Relaxed structures: SnGe3S4

In SnGe3S4, every Ge atom was replaced by Zn, Cd, Hg or Pb. Each began in the structure of SnGe3S4, and the atoms and the lattice relaxed within its symmetry.

SnGe3S4 (Pm), relaxed in LDA (SIESTA):
{"group": "Pm", "cell": {"a": 4.128, "b": 3.749, "c": 10.484, "beta": 90.22}, "sites": [["Ge", "1a", 0.3708, 0, 0.6148], ["Ge", "1b", 0.6251, 0.5, 0.3863], ["Ge", "1b", 0.8767, 0.5, 0.8717], ["S", "1a", 0.0143, 0, 0.3655], ["S", "1a", 0.4903, 0, 0.8494], ["S", "1b", 0.5383, 0.5, 0.1554], ["S", "1b", 0.9858, 0.5, 0.6449], ["Sn", "1a", 0.0986, 0, 0.112]]}

SnZn3S4 (Pm), relaxed in LDA (SIESTA) (doubtful: it relaxed to a cell whose proportions differ from the given one's by over 8%):
{"group": "Pm", "cell": {"a": 4.592, "b": 3.832, "c": 9.86, "beta": 101.71}, "sites": [["S", "1a", 0.2344, 0, 0.4187], ["S", "1a", 0.4184, 0, 0.8604], ["S", "1b", 0.6448, 0.5, 0.1615], ["S", "1b", 0.82, 0.5, 0.6091], ["Sn", "1a", 0.2482, 0, 0.1398], ["Zn", "1a", 0.1062, 0, 0.6431], ["Zn", "1b", 0.5927, 0.5, 0.7898], ["Zn", "1b", 0.9353, 0.5, 0.3776]]}

SnCd3S4 (started in P4/mmm), relaxed in LDA (SIESTA):
{"group": "Pmmm", "cell": {"a": 3.851, "b": 3.86, "c": 10.824}, "sites": [["Cd", "1e", 0, 0.5, 0], ["Cd", "2s", 0.5, 0, 0.2446], ["S", "1b", 0.5, 0, 0], ["S", "1d", 0.5, 0, 0.5], ["S", "2r", 0, 0.5, 0.2438], ["Sn", "1g", 0, 0.5, 0.5]]}

SnHg3S4 (started in P4/mmm), unstable to distortion according to a learned potential, relaxed in LDA (SIESTA):
{"group": "Pmmm", "cell": {"a": 3.871, "b": 3.874, "c": 10.922}, "sites": [["Hg", "1c", 0, 0, 0.5], ["Hg", "2t", 0.5, 0.5, 0.2548], ["S", "1f", 0.5, 0.5, 0], ["S", "1h", 0.5, 0.5, 0.5], ["S", "2q", 0, 0, 0.2514], ["Sn", "1a", 0, 0, 0]]}

SnPb3S4 (Pm), relaxed in rev-vdW-DF2 (VASP):
{"group": "Pm", "cell": {"a": 4.207, "b": 4.187, "c": 11.856, "beta": 90.02}, "sites": [["Pb", "1a", 0.2565, 0, 0.3737], ["Pb", "1b", 0.7556, 0.5, 0.1234], ["Pb", "1b", 0.7564, 0.5, 0.6254], ["S", "1a", 0.2508, 0, 0.1237], ["S", "1a", 0.2508, 0, 0.6305], ["S", "1b", 0.7152, 0.5, 0.8747], ["S", "1b", 0.7469, 0.5, 0.3751], ["Sn", "1a", 0.2677, 0, 0.8735]]}

SnCd3S4 (Pm), held on the lattice of SnGe3S4, relaxed in rev-vdW-DF2 (VASP):
{"group": "Pm", "cell": {"a": 4.304, "b": 3.764, "c": 10.775, "beta": 90.17}, "sites": [["Cd", "1a", 0.2669, 0, 0.625], ["Cd", "1b", 0.7667, 0.5, 0.3804], ["Cd", "1b", 0.7667, 0.5, 0.8696], ["S", "1a", 0.2402, 0, 0.3825], ["S", "1a", 0.2405, 0, 0.8675], ["S", "1b", 0.7197, 0.5, 0.125], ["S", "1b", 0.7396, 0.5, 0.625], ["Sn", "1a", 0.2597, 0, 0.125]]}
